Relaxed structures: SbSBr

In SbSBr, every Br atom was replaced by Cl or I. Each began in the structure of SbSBr, and the atoms and the lattice relaxed within its symmetry.

SbSCl (Pnma), relaxed in PBE+D3(BJ) (VASP):
{"group": "Pnma", "cell": {"a": 7.839, "b": 3.863, "c": 9.773}, "sites": [["Cl", "4c", 0.0202, 0.25, 0.309], ["S", "4c", 0.1752, 0.75, 0.0455], ["Sb", "4c", 0.1252, 0.25, 0.8638]]}

SbSCl (Pnma), held on the lattice of SbSBr, relaxed in PBE+D3(BJ) (VASP):
{"group": "Pnma", "cell": {"a": 8.185, "b": 3.927, "c": 9.724}, "sites": [["Cl", "4c", 0.0217, 0.25, 0.3091], ["S", "4c", 0.1693, 0.75, 0.0424], ["Sb", "4c", 0.1146, 0.25, 0.861]]}
